Relaxed structures from a DFT study of Ba on Pb's site in PbZrO3 (Pbam)

They can include metastable forms and reference structures, such as a clean host or a free molecule. Learned potentials proposed many of the starting structures, and made any amorphous part.

A periodic cell (BaO48Pb15Zr16), relaxed in r2SCAN:
80
Lattice="-5.9157 0 8.2202 5.9157 0 8.2202 0 11.8259 0" pbc="T T T"
O -0.206 9.026 1.84
O 0.155 2.853 1.939
Zr 1.412 4.453 2.068
Zr -1.426 7.386 2.052
O 0.018 5.942 2.215
O 0.003 0.004 2.396
Pb 1.143 1.494 4.045
O -1.367 1.816 4.11
O 1.662 4.073 4.118
Pb -1.803 4.453 4.06
Pb 1.811 7.373 4.111
O -1.629 7.757 4.107
O 1.323 9.985 4.105
Pb -1.145 10.364 4.063
O -2.935 5.885 5.789
O 2.979 5.903 5.789
O -0.001 11.82 5.79
O 0.029 5.936 6.007
O 2.973 11.803 6.008
O -2.991 0.024 6.103
Zr -1.505 1.462 6.137
Zr 4.376 1.477 6.184
Zr 1.418 4.449 6.164
Zr -1.414 7.374 6.157
Zr -4.377 10.333 6.157
Zr 1.533 10.366 6.156
O 0.164 2.84 6.407
O 3.128 3.098 6.406
O -3.155 8.706 6.387
O 2.761 8.727 6.397
O -0.185 8.999 6.413
O -2.826 3.027 6.468
O -1.202 1.141 8.219
O 4.658 1.182 8.215
Ba -4.45 1.456 8.216
Pb 1.201 1.532 8.216
Pb -1.766 4.368 8.215
Pb 4.16 4.367 8.217
O -4.176 4.747 8.216
O 1.786 4.783 8.217
O -1.785 7.053 8.217
O 4.145 7.057 8.218
Pb -4.156 7.434 8.22
Pb 1.74 7.457 8.22
Pb -1.199 10.285 8.22
Pb 4.716 10.32 8.219
O -4.725 10.61 8.217
O 1.182 10.697 8.216
O 0.164 2.839 10.028
O -2.824 3.027 9.963
O 3.131 3.102 10.029
O -3.151 8.709 10.048
O 2.768 8.733 10.034
O -0.182 8.996 10.022
Zr 4.376 1.474 10.249
O -2.996 0.029 10.334
Zr -1.506 1.461 10.3
Zr 1.418 4.451 10.27
Zr -1.414 7.373 10.279
Zr -4.376 10.333 10.277
Zr 1.533 10.365 10.277
O 0.024 5.931 10.43
O 2.968 11.806 10.426
O -2.936 5.885 10.646
O 2.975 5.907 10.646
O -0.002 11.82 10.643
O -1.366 1.817 12.324
O 1.661 4.073 12.315
Pb 1.813 7.371 12.329
O -1.632 7.757 12.328
O 1.324 9.987 12.329
Pb 1.143 1.49 12.387
Pb -1.801 4.459 12.376
Pb -1.143 10.362 12.373
O 0.004 0.008 14.038
O 0.019 5.945 14.214
Zr 1.41 4.451 14.366
Zr -1.426 7.388 14.385
O 0.15 2.856 14.497
O -0.21 9.03 14.591

A periodic cell (BaO48Pb15Zr16, charge +2), relaxed in r2SCAN:
80
Lattice="-5.9157 0 8.2202 5.9157 0 8.2202 0 11.8259 0" pbc="T T T"
O -0.352 2.574 0.951
O -0.178 8.987 1.818
O -0.11 5.735 2.106
Zr -1.402 7.345 2.055
O 0.025 0.067 2.382
O -1.224 1.93 4.123
O 1.365 3.983 4.056
Pb -1.782 4.505 4.069
O -1.594 7.696 4.103
O 1.362 10.038 4.133
Pb 1.286 1.387 4.185
Pb 1.814 7.489 4.246
Pb -1.104 10.23 4.213
O 0.031 0.003 5.78
O -2.96 5.919 5.818
O 2.935 5.917 5.751
O -2.941 0.018 6.039
Zr -1.443 1.47 6.149
Zr 1.417 4.424 6.123
O -0.015 5.889 6.056
Zr -4.359 10.342 6.13
O 2.948 0.085 6.151
Zr -1.417 7.36 6.181
Zr 1.563 10.386 6.228
O 3.196 3.168 6.282
O -0.195 9.031 6.321
O -2.772 3.047 6.42
O -3.106 8.75 6.396
O 2.754 8.723 6.356
O 0.224 2.781 6.465
Ba -4.28 1.375 8.123
O -1.239 1.15 8.227
Pb -1.72 4.391 8.165
O -4.146 4.749 8.222
O 1.701 4.734 8.216
O -1.768 7.044 8.236
O 4.129 7.142 8.214
Pb -4.147 7.517 8.206
Pb 4.795 10.227 8.245
Pb -1.246 10.297 8.231
O -4.674 10.575 8.218
O 1.15 10.671 8.232
Pb 1.216 1.527 8.299
Pb 4.128 4.465 8.285
Pb 1.736 7.391 8.27
O 4.831 1.539 8.352
O -2.982 2.941 9.981
O -3.135 8.739 10.036
O -0.199 9.008 10.034
O 0.106 2.85 10.065
O 2.754 8.702 10.095
O 3.081 3.063 10.153
Zr -1.522 1.478 10.303
Zr 1.393 4.448 10.281
Zr -4.313 4.578 10.329
Zr -1.419 7.403 10.296
Zr 1.502 10.327 10.283
Zr -4.375 10.352 10.3
O -2.954 11.813 10.349
O 2.912 11.797 10.368
Zr 4.283 1.378 10.455
O 0.026 5.974 10.465
O 2.938 5.923 10.582
O -0.022 11.824 10.638
O -2.959 5.917 10.681
O -1.371 1.774 12.35
O 1.605 4.12 12.333
Pb 1.806 7.365 12.266
O -1.65 7.785 12.343
O 1.271 9.985 12.337
Pb -1.15 10.407 12.328
Pb 1.157 1.581 12.379
Pb -1.581 4.499 12.605
O -0.006 0.006 14.135
O -0.104 5.832 14.176
Zr -1.488 1.517 14.35
O 0.205 2.835 14.421
Zr 1.451 4.473 14.405
Zr -1.431 7.409 14.396
O -0.158 8.976 14.669

A periodic cell (BaO48Pb15Zr16), relaxed in r2SCAN:
80
Lattice="-5.9157 0 8.2202 5.9157 0 8.2202 0 11.8259 0" pbc="T T T"
O 0.186 2.823 1.819
O -0.166 8.976 1.795
Zr 1.412 4.463 2.049
Zr -1.429 7.38 2.061
O -0.016 5.906 2.203
O -0.05 11.777 2.367
Ba 1.414 1.475 4.105
O -1.428 1.808 4.108
O 1.645 4.107 4.106
Pb -1.811 4.423 4.098
Pb 1.833 7.394 4.107
O -1.634 7.762 4.107
O 1.317 10.043 4.107
Pb -1.153 10.404 4.109
O -2.962 5.911 5.778
O 2.959 5.914 5.786
O -0.049 11.779 5.85
O -2.991 0.018 6.022
O 2.921 0.031 6
O -0.007 5.917 6.009
Zr -1.532 1.462 6.14
Zr 4.407 1.461 6.184
Zr 1.409 4.463 6.164
Zr -1.43 7.379 6.154
Zr -4.382 10.356 6.158
Zr 1.526 10.35 6.177
O 0.182 2.827 6.396
O -2.771 3.099 6.422
O 3.119 3.067 6.372
O -3.142 8.739 6.405
O 2.774 8.733 6.395
O -0.167 8.978 6.416
O -1.178 1.144 8.217
O 4.735 1.146 8.219
Pb -4.695 1.54 8.23
Pb 1.217 1.541 8.2
Pb -1.757 4.368 8.217
Pb 4.159 4.372 8.216
O -4.14 4.774 8.217
O 1.778 4.771 8.217
O -1.783 7.048 8.215
O 4.132 7.044 8.22
Pb -4.162 7.45 8.22
Pb 1.751 7.451 8.216
Pb -1.197 10.299 8.184
Pb 4.716 10.3 8.25
O -4.733 10.686 8.208
O 1.184 10.687 8.226
O 0.19 2.812 10.048
O 3.153 3.109 10.025
O -3.142 8.734 10.042
O 2.779 8.742 10.025
O -0.184 9.002 10.026
O -2.797 3.067 10.052
Zr -1.51 1.46 10.252
Zr 4.386 1.462 10.294
Zr 1.426 4.447 10.275
Zr -1.417 7.383 10.265
Zr -4.39 10.35 10.257
Zr 1.534 10.357 10.276
O -2.994 0.029 10.433
O 2.923 0.021 10.415
O 0.002 5.912 10.42
O -2.96 5.917 10.646
O 2.948 5.917 10.656
O -0.013 11.816 10.663
Pb 1.186 1.458 12.33
O -1.424 1.814 12.327
O 1.638 4.063 12.326
Pb -1.798 4.471 12.33
Pb 1.809 7.378 12.334
O -1.621 7.741 12.328
O 1.316 9.98 12.327
Pb -1.156 10.352 12.325
O -0.014 11.814 13.991
O 0.004 5.912 14.234
Zr 1.43 4.447 14.377
Zr -1.417 7.38 14.39
O 0.189 2.814 14.606
O -0.187 9.003 14.629

A periodic cell (BaO48Pb15Zr16, charge +2), relaxed in r2SCAN:
80
Lattice="-5.9157 0 8.2202 5.9157 0 8.2202 0 11.8259 0" pbc="T T T"
O 0.178 2.799 1.742
O -0.226 9.146 1.877
Zr 1.396 4.441 2.028
Zr -1.405 7.435 2.055
O -0.009 5.93 2.158
O -0.558 0.43 3.207
O -1.246 1.536 3.972
Pb -1.82 4.598 4.043
O 1.639 4.143 4.09
O -1.607 7.668 4.11
O 1.28 10.194 4.066
Ba 1.524 1.51 4.197
Pb 1.808 7.259 4.175
Pb -1.221 10.226 4.353
O -2.928 5.877 5.766
O 2.998 5.877 5.797
O 0.035 5.918 5.944
O -2.946 11.807 6.041
O -0.031 11.771 5.96
O 2.98 11.823 6.042
Zr 1.562 10.348 6.146
Zr -1.488 1.427 6.223
Zr 1.411 4.42 6.17
Zr -1.412 7.333 6.174
Zr -4.376 10.366 6.197
O -2.779 3.031 6.335
O 2.777 8.708 6.344
O 0.154 2.822 6.36
O 3.095 3.016 6.392
O -3.135 8.72 6.378
O -0.178 8.98 6.355
Pb 4.168 4.545 8.11
Pb -4.166 7.308 8.135
O 4.821 1.006 8.201
O -1.224 1.158 8.223
Pb -4.583 1.544 8.181
Pb 1.221 1.46 8.218
Pb -1.746 4.342 8.21
O -4.098 4.761 8.194
O 1.768 4.824 8.197
O -1.785 6.997 8.205
O 4.145 7.105 8.215
Pb 1.744 7.472 8.234
Pb -1.151 10.27 8.195
Pb 4.652 10.26 8.158
O 1.204 10.628 8.208
O -4.797 10.741 8.26
Zr 4.278 1.6 10.045
O 3.13 3.196 9.994
O -3.08 8.752 9.993
O -0.144 8.971 10.026
O 0.192 2.785 10.062
O -2.78 3.093 10.074
O 2.792 8.754 10.068
O 2.804 0.164 10.245
Zr -1.543 1.438 10.263
Zr 1.397 4.45 10.25
Zr -1.404 7.369 10.267
Zr -4.309 10.219 10.252
Zr 1.545 10.367 10.273
O -3.144 0.108 10.378
O -0.019 5.896 10.403
O -2.978 5.93 10.643
O 2.962 5.947 10.648
O -0.061 11.788 10.631
Pb -1.802 4.471 12.242
Pb 1.182 1.429 12.262
O -1.448 1.776 12.325
O 1.614 4.089 12.298
Pb 1.808 7.418 12.295
O -1.591 7.707 12.317
O 1.359 10.025 12.335
Pb -1.105 10.339 12.365
O 0.019 11.822 13.97
Zr 1.439 4.41 14.333
O 0.047 5.929 14.325
Zr -1.464 1.475 14.393
Zr -1.397 7.378 14.352
O 0.171 2.82 14.619
O -0.185 9.026 14.594

A periodic cell (BaO96Pb31Zr32), relaxed in r2SCAN:
160
Lattice="0 11.8259 -8.2202 0 -11.8259 -8.2202 -11.8314 0 -8.2202" pbc="T T T"
O -8.909 0.026 -22.443
O -10.516 -1.781 -20.55
Ba -10.406 1.474 -20.551
O -10.196 4.111 -20.551
O -5.931 -0.005 -18.886
O -8.91 0.025 -18.659
Zr -10.417 -7.378 -18.503
Zr -10.311 -1.475 -18.478
Zr -7.432 1.463 -18.471
Zr -10.428 4.464 -18.492
O -11.645 -9.007 -18.262
O -9.071 -3.097 -18.252
O -6.121 -2.813 -18.252
O -11.649 2.823 -18.262
O -5.732 2.811 -18.263
O -8.714 3.07 -18.278
O -1.19 1.152 -16.452
Pb -10.638 -10.289 -16.447
Pb -7.675 -7.443 -16.435
O -10.056 -7.052 -16.442
O -7.703 -4.779 -16.442
Pb -10.101 -4.378 -16.441
Pb -7.137 -1.538 -16.43
O -10.651 -1.14 -16.428
O -4.753 -1.133 -16.443
O -7.096 1.131 -16.429
Pb -10.639 1.536 -16.435
Pb -4.686 1.527 -16.416
Pb -7.675 4.383 -16.448
O -10.056 4.774 -16.439
O -7.703 7.047 -16.439
Pb -10.101 7.448 -16.438
O -11.646 -9.004 -14.619
O -8.712 -8.755 -14.603
O -9.075 -3.099 -14.626
O -3.153 -3.09 -14.629
O -6.116 -2.817 -14.635
O -11.642 2.817 -14.619
O -5.725 2.811 -14.63
O -8.681 3.104 -14.632
O -2.772 3.101 -14.647
O -9.069 8.73 -14.629
Zr -10.427 -7.362 -14.389
Zr -4.498 -7.378 -14.381
Zr -7.343 -4.449 -14.384
Zr -10.305 -1.468 -14.376
Zr -4.388 -1.464 -14.384
Zr -7.46 1.467 -14.374
Zr -1.533 1.463 -14.366
Zr -10.416 4.447 -14.378
Zr -4.497 4.442 -14.386
Zr -7.341 7.376 -14.384
Zr -10.311 10.351 -14.402
O -2.993 0.019 -14.26
O -5.922 -5.915 -14.232
O -8.884 0.001 -14.222
O -5.925 5.906 -14.236
O -0.053 -0.046 -14.07
O -8.873 -5.917 -14.016
O -2.969 -5.912 -14.001
O -5.932 -0.005 -14
O -8.884 5.919 -13.998
O -2.967 5.913 -14.001
Pb -4.759 -10.366 -12.33
O -7.337 -10.014 -12.33
O -4.291 -7.759 -12.33
Pb -7.719 -7.368 -12.33
Pb -1.806 -7.379 -12.331
Pb -10.038 -4.446 -12.33
Pb -4.116 -4.436 -12.33
O -7.555 -4.083 -12.33
O -1.64 -4.07 -12.33
O -10.522 -1.852 -12.33
O -4.598 -1.835 -12.33
Pb -7.082 -1.463 -12.33
Pb -1.155 -1.428 -12.33
Pb -10.689 1.467 -12.33
Pb -4.744 1.459 -12.331
O -7.251 1.845 -12.33
O -1.43 1.805 -12.33
O -10.198 4.074 -12.33
O -4.285 4.066 -12.33
Pb -7.717 4.447 -12.331
Pb -1.82 4.425 -12.331
Pb -10.033 7.385 -12.33
Pb -4.122 7.372 -12.33
O -7.552 7.752 -12.33
O -4.605 9.986 -12.33
Pb -7.081 10.348 -12.33
O -2.969 -5.913 -10.659
O -5.932 -0.004 -10.661
O -8.884 5.918 -10.663
O -2.967 5.912 -10.66
O -8.873 -5.918 -10.645
O -0.052 -0.045 -10.591
O -5.923 -5.914 -10.429
O -0.009 -5.916 -10.435
O -8.885 0.001 -10.439
O -2.993 0.018 -10.401
O -5.926 5.907 -10.424
O -0.008 5.928 -10.426
Zr -1.548 -10.359 -10.279
Zr -4.499 -7.378 -10.28
Zr -7.344 -4.448 -10.277
Zr -1.429 -4.447 -10.279
Zr -10.306 -1.468 -10.284
Zr -4.389 -1.464 -10.277
Zr -7.461 1.467 -10.287
Zr -1.534 1.463 -10.295
Zr -4.498 4.442 -10.275
Zr -7.342 7.376 -10.276
Zr -1.435 7.388 -10.275
Zr -4.39 10.356 -10.277
O -2.777 -8.728 -10.031
O -9.077 -3.101 -10.035
O -3.156 -3.092 -10.032
O -6.118 -2.816 -10.026
O -0.179 -2.843 -10.013
O -5.728 2.812 -10.031
O -8.684 3.102 -10.028
O -2.775 3.099 -10.012
O -3.165 8.729 -10.03
O -0.207 9.014 -10.03
Pb -1.752 -7.452 -8.219
O -4.149 -7.049 -8.223
O -1.795 -4.778 -8.221
Pb -4.177 -4.386 -8.224
Pb -7.137 -1.537 -8.229
Pb -1.215 -1.51 -8.24
O -10.651 -1.14 -8.233
O -4.753 -1.133 -8.218
O -7.096 1.131 -8.232
O -1.19 1.152 -8.209
Pb -4.687 1.527 -8.246
Pb -1.752 4.374 -8.223
O -4.149 4.776 -8.217
O -1.795 7.048 -8.219
Pb -4.177 7.439 -8.214
Pb -1.214 10.316 -8.198
O -3.162 -3.095 -6.411
O -6.119 -2.815 -6.409
O -0.204 -2.813 -6.41
O -5.729 2.81 -6.397
O -2.774 3.099 -6.408
O -0.176 8.981 -6.427
Zr -1.434 -4.438 -6.166
Zr -4.389 -1.469 -6.163
Zr -7.431 1.463 -6.189
Zr -1.547 1.467 -6.162
Zr -1.428 7.379 -6.161
O -0.008 -5.899 -6.015
O -2.979 0.008 -6.002
O -0.009 5.909 -6.006
O -5.931 -0.005 -5.775
O -0.011 -0.001 -5.78
O -1.646 -4.068 -4.11
Pb -1.171 -1.469 -4.11
O -1.337 1.845 -4.11
O -0.011 -0.001 -2.44
O -2.98 0.008 -2.219

A periodic cell (BaO48Pb15Zr16), relaxed in HSE06:
80
Lattice="-5.9157 0 8.2202 5.9157 0 8.2202 0 11.8259 0" pbc="T T T"
O 0.19 2.826 1.841
O -0.163 8.972 1.81
Zr 1.401 4.467 2.052
Zr -1.415 7.375 2.062
O -0.016 5.905 2.184
O -0.047 11.779 2.349
Ba 1.414 1.479 4.107
O -1.425 1.772 4.107
O 1.648 4.117 4.107
Pb -1.846 4.411 4.097
Pb 1.866 7.394 4.108
O -1.638 7.727 4.107
O 1.317 10.076 4.108
Pb -1.106 10.41 4.108
O -2.962 5.91 5.798
O 2.959 5.914 5.802
O -0.046 11.78 5.867
O -2.994 0.021 6.036
O 2.913 0.038 6.01
O -0.007 5.912 6.03
Zr -1.542 1.456 6.135
Zr 4.393 1.459 6.178
Zr 1.401 4.468 6.162
Zr -1.414 7.373 6.153
Zr -4.372 10.362 6.157
Zr 1.539 10.356 6.173
O 0.187 2.83 6.374
O -2.776 3.093 6.405
O 3.117 3.063 6.361
O -3.137 8.744 6.386
O 2.775 8.739 6.379
O -0.166 8.974 6.404
O -1.187 1.188 8.218
O 4.725 1.188 8.216
Pb -4.744 1.565 8.23
Pb 1.17 1.563 8.201
Pb -1.802 4.34 8.215
Pb 4.116 4.345 8.218
O -4.149 4.735 8.218
O 1.769 4.732 8.216
O -1.777 7.085 8.216
O 4.138 7.082 8.218
Pb -4.121 7.472 8.218
Pb 1.793 7.474 8.22
Pb -1.159 10.282 8.183
O -4.727 10.649 8.211
O 1.189 10.649 8.223
Pb 4.757 10.28 8.252
O 3.149 3.102 10.039
O 2.783 8.749 10.043
O -0.181 8.996 10.04
O 0.187 2.818 10.069
O -2.799 3.064 10.068
O -3.139 8.741 10.058
Zr -1.523 1.459 10.257
Zr 4.375 1.456 10.298
Zr 1.412 4.452 10.277
Zr -1.402 7.377 10.268
Zr -4.377 10.356 10.262
Zr 1.545 10.363 10.277
O -3.003 0.039 10.424
O 2.919 0.023 10.399
O 0 5.909 10.404
O -2.962 5.917 10.631
O 2.95 5.915 10.637
O -0.019 11.815 10.645
Pb 1.143 1.462 12.327
O -1.42 1.786 12.326
O 1.642 4.091 12.327
Pb -1.837 4.466 12.329
Pb 1.844 7.378 12.331
O -1.629 7.71 12.327
O 1.316 10.014 12.327
Pb -1.113 10.351 12.327
O -0.018 11.816 14.009
O 0.003 5.911 14.249
Zr 1.415 4.452 14.377
Zr -1.402 7.377 14.387
O 0.185 2.819 14.585
O -0.182 8.997 14.614

A periodic cell (BaO48Pb15Zr16, charge +1, net moment 1 μB), relaxed in HSE06:
80
Lattice="-5.9157 0 8.2202 5.9157 0 8.2202 0 11.8259 0" pbc="T T T"
O -0.125 8.95 1.771
O 0.204 2.787 1.858
Zr 1.391 4.459 2.044
Zr -1.415 7.387 2.016
O -0.023 5.91 2.224
O -0.147 11.666 2.45
Ba 1.412 1.479 4.104
O -1.452 1.809 4.104
O 1.653 4.121 4.104
Pb -1.814 4.428 4.103
Pb 1.855 7.321 4.109
O -1.59 7.99 4.105
O 1.315 10.01 4.104
Pb -0.953 10.307 4.107
O -2.943 5.958 5.734
O 2.958 5.909 5.811
O -0.143 11.669 5.763
O -3.035 0.054 6.032
O 2.871 0.056 6.015
O -0.018 5.915 5.984
Zr -1.571 1.476 6.121
Zr 4.389 1.457 6.177
Zr 1.392 4.459 6.164
Zr -1.415 7.387 6.194
Zr 1.572 10.324 6.198
Zr -4.372 10.369 6.159
O 0.2 2.79 6.347
O -2.774 3.111 6.406
O 3.113 3.067 6.372
O 2.801 8.748 6.399
O -3.128 8.767 6.422
O -0.129 8.955 6.438
O -1.179 1.183 8.202
O 4.737 1.176 8.23
Pb -4.732 1.575 8.193
Pb 1.185 1.577 8.232
Pb -1.801 4.341 8.246
Pb 4.114 4.341 8.178
O -4.151 4.746 8.211
O 1.763 4.747 8.219
O -1.761 7.071 8.21
O 4.155 7.074 8.22
Pb -4.136 7.457 8.209
Pb 1.779 7.458 8.223
Pb -1.162 10.294 8.184
Pb 4.753 10.293 8.243
O -4.736 10.694 8.222
O 1.182 10.696 8.207
O 3.145 3.114 10.023
O -3.11 8.752 10.028
O 2.792 8.771 10.008
O -0.162 8.99 10.023
O 0.182 2.83 10.088
O -2.796 3.075 10.062
Zr -4.345 10.322 10.231
Zr -1.529 1.454 10.251
Zr 4.345 1.476 10.308
Zr 1.421 4.458 10.289
Zr -1.393 7.381 10.274
Zr 1.543 10.367 10.271
O -3.049 0.058 10.412
O 2.872 0.063 10.4
O 0.024 5.927 10.414
O -2.962 5.913 10.618
O -0.045 11.809 10.639
O 2.968 5.962 10.697
Pb 1.16 1.453 12.313
O -1.467 1.773 12.325
O 1.656 4.085 12.325
Pb -1.833 4.445 12.315
Pb 1.804 7.403 12.329
O -1.618 7.703 12.325
O 1.314 10.032 12.325
Pb -1.108 10.365 12.33
O -0.041 11.811 14.011
O 0.032 5.934 14.238
Zr 1.42 4.456 14.36
Zr -1.394 7.378 14.376
O 0.173 2.838 14.572
O -0.168 8.994 14.62

A periodic cell (BaO48Pb15Zr16, charge +2), relaxed in HSE06:
80
Lattice="-5.9157 0 8.2202 5.9157 0 8.2202 0 11.8259 0" pbc="T T T"
O 0.172 2.811 1.75
O -0.206 9.125 1.884
Zr 1.381 4.447 2.029
O -0.008 5.931 2.147
Zr -1.394 7.428 2.053
O -0.568 0.451 3.216
O -1.244 1.518 3.969
Pb -1.859 4.602 4.047
O 1.636 4.157 4.09
O -1.609 7.648 4.109
O 1.27 10.197 4.068
Ba 1.543 1.509 4.193
Pb 1.85 7.264 4.18
Pb -1.19 10.217 4.361
O -2.928 5.876 5.787
O 2.995 5.884 5.815
O 2.965 0.012 6.042
O 0.034 5.92 5.977
O -0.029 11.776 5.982
Zr 1.578 10.358 6.144
O -2.948 11.808 6.05
Zr -1.504 1.422 6.231
Zr 4.435 1.474 6.162
Zr 1.401 4.426 6.168
Zr -1.402 7.33 6.172
Zr -4.361 10.367 6.196
O 0.161 2.82 6.346
O -2.784 3.026 6.325
O 2.783 8.72 6.331
O -0.175 8.975 6.34
O 3.096 3.02 6.376
O -3.141 8.72 6.359
Pb 4.123 4.531 8.104
Pb -4.128 7.33 8.125
Pb 4.7 10.234 8.147
O 4.81 1.045 8.2
O -1.231 1.201 8.226
Pb 1.185 1.49 8.218
Pb -4.62 1.574 8.175
Pb -1.788 4.321 8.206
O -4.109 4.735 8.193
O 1.76 4.786 8.196
O -1.779 7.036 8.203
O 4.153 7.126 8.215
Pb 1.789 7.498 8.223
Pb -1.119 10.242 8.194
O 1.21 10.588 8.207
O -4.79 10.711 8.263
O 3.114 3.182 10.008
O -3.07 8.746 10.021
O -0.138 8.963 10.038
Zr 4.26 1.597 10.054
O 0.182 2.794 10.073
O -2.792 3.083 10.085
O 2.798 8.759 10.084
O 2.813 0.155 10.245
Zr -1.564 1.431 10.272
Zr 1.385 4.451 10.25
Zr -1.392 7.363 10.268
Zr -4.284 10.205 10.256
Zr 1.559 10.373 10.269
O -3.139 0.093 10.383
O -0.021 5.892 10.386
O -2.973 5.921 10.63
O 2.961 5.945 10.636
O -0.061 11.791 10.604
Pb -1.835 4.453 12.235
Pb 1.138 1.438 12.251
O -1.437 1.753 12.323
O 1.616 4.121 12.299
Pb 1.841 7.44 12.298
O -1.587 7.668 12.319
O 1.346 10.059 12.333
Pb -1.082 10.341 12.364
O 0.019 11.821 13.989
Zr 1.425 4.415 14.33
O 0.046 5.929 14.322
Zr -1.385 7.376 14.354
O 0.167 2.824 14.606
O -0.18 9.02 14.58

A periodic cell (BaO48Pb15Zr16, charge +2), relaxed in DD-RSH-CAM:
80
Lattice="-5.9157 0 8.2202 5.9157 0 8.2202 0 11.8259 0" pbc="T T T"
O 0.168 2.825 1.768
O -0.21 9.115 1.905
Zr 1.369 4.469 2.029
O -0.006 5.936 2.139
Zr -1.387 7.41 2.055
O -0.582 0.475 3.242
O -1.248 1.523 3.988
O 1.654 4.172 4.088
Pb -1.902 4.588 4.05
O -1.63 7.638 4.108
O 1.261 10.211 4.073
Ba 1.515 1.523 4.192
Pb 1.9 7.29 4.21
Pb -1.147 10.198 4.343
O -2.924 5.872 5.84
O 2.986 5.891 5.867
O 2.958 0.02 6.025
O 0.035 5.918 5.989
O -0.015 11.782 6.023
Zr 1.581 10.378 6.146
O -2.934 11.803 6.072
Zr -1.513 1.403 6.229
Zr 4.432 1.443 6.161
Zr 1.39 4.441 6.154
Zr -1.391 7.309 6.158
Zr -4.356 10.401 6.19
O 0.174 2.822 6.343
O -2.773 3.021 6.308
O 3.119 3.025 6.344
O -3.163 8.72 6.326
O 2.774 8.724 6.287
O -0.19 8.974 6.302
Pb 4.062 4.472 8.073
Pb -4.068 7.392 8.091
Pb 4.761 10.183 8.145
O 4.789 1.12 8.2
O -1.249 1.314 8.231
Pb 1.127 1.603 8.223
Pb -4.692 1.67 8.168
Pb -1.829 4.242 8.209
O -4.125 4.626 8.196
O 1.74 4.685 8.194
O -1.756 7.142 8.196
O 4.168 7.237 8.218
Pb 1.828 7.6 8.222
Pb -1.071 10.173 8.194
O 1.241 10.441 8.208
O -4.767 10.62 8.26
O 3.108 3.175 10.035
Zr 4.241 1.59 10.075
O 0.194 2.806 10.115
O -2.786 3.066 10.135
O -3.085 8.73 10.055
O 2.778 8.75 10.135
O -0.158 8.96 10.081
O 2.833 0.133 10.235
Zr -1.585 1.388 10.265
Zr 1.388 4.483 10.25
Zr -1.388 7.341 10.268
Zr -4.286 10.189 10.26
Zr 1.567 10.399 10.267
O -3.138 0.07 10.394
O -0.018 5.894 10.373
O -0.055 11.792 10.549
O -2.963 5.902 10.591
O 2.978 5.935 10.599
Pb 1.09 1.518 12.227
Pb -1.864 4.405 12.191
O -1.397 1.728 12.311
O 1.638 4.142 12.302
Pb 1.873 7.515 12.274
O -1.615 7.639 12.324
O 1.336 10.069 12.327
Pb -1.037 10.277 12.366
O 0.008 11.806 14.023
Zr 1.421 4.443 14.333
O 0.044 5.923 14.346
Zr -1.375 7.348 14.358
O -0.184 9.007 14.548
O 0.181 2.824 14.568

A periodic cell (BaO48Pb15Zr16), relaxed in DD-RSH-CAM:
80
Lattice="-5.9157 0 8.2202 5.9157 0 8.2202 0 11.8259 0" pbc="T T T"
O 0.196 2.836 1.866
O -0.191 8.983 1.86
Zr 1.399 4.488 2.054
Zr -1.412 7.347 2.064
O -0.011 5.909 2.167
O -0.042 11.787 2.31
Ba 1.412 1.495 4.106
O -1.414 1.758 4.108
O 1.666 4.146 4.106
Pb -1.884 4.34 4.094
Pb 1.902 7.456 4.109
O -1.656 7.702 4.107
O 1.291 10.099 4.107
Pb -1.077 10.334 4.11
O 2.958 5.916 5.846
O -2.968 5.918 5.852
O -0.04 11.788 5.905
O 2.901 0.051 6.004
O -0.004 5.915 6.048
O -2.98 0.009 6.057
Zr -1.547 1.431 6.133
Zr 4.388 1.435 6.172
Zr 1.398 4.487 6.158
Zr -1.411 7.346 6.151
Zr -4.366 10.389 6.155
Zr 1.542 10.38 6.171
O 0.195 2.837 6.348
O 3.138 3.066 6.318
O -3.158 8.742 6.341
O 2.756 8.742 6.333
O -2.754 3.095 6.352
O -0.192 8.985 6.353
O -1.202 1.317 8.222
O 4.71 1.318 8.214
Pb -4.785 1.663 8.235
Pb 1.129 1.661 8.195
Pb -1.837 4.244 8.208
Pb 4.079 4.249 8.226
O -4.162 4.603 8.216
O 1.755 4.601 8.218
O -1.763 7.217 8.215
O 4.153 7.214 8.22
Pb -4.081 7.558 8.215
Pb 1.835 7.559 8.221
Pb -1.115 10.181 8.186
Pb 4.801 10.179 8.247
O -4.709 10.517 8.211
O 1.207 10.517 8.222
O 0.205 2.816 10.115
O -2.777 3.066 10.113
O 3.168 3.103 10.093
O -3.158 8.743 10.102
O 2.762 8.746 10.089
O -0.199 8.994 10.09
Zr -1.529 1.433 10.263
Zr 4.37 1.43 10.301
Zr 1.409 4.48 10.277
Zr -1.401 7.352 10.268
Zr -4.374 10.379 10.263
Zr 1.55 10.388 10.28
O -3.015 0.05 10.43
O 2.933 0.012 10.378
O -0.001 5.911 10.386
O -2.962 5.919 10.586
O 2.946 5.919 10.584
O -0.018 11.812 10.591
Pb 1.087 1.541 12.327
O -1.384 1.773 12.327
O 1.656 4.114 12.326
Pb -1.877 4.402 12.329
Pb 1.885 7.443 12.335
O -1.645 7.687 12.328
O 1.299 10.037 12.327
Pb -1.077 10.29 12.325
O -0.019 11.812 14.063
O 0.003 5.912 14.267
Zr 1.413 4.478 14.375
Zr -1.399 7.349 14.388
O 0.202 2.819 14.541
O -0.201 8.995 14.562
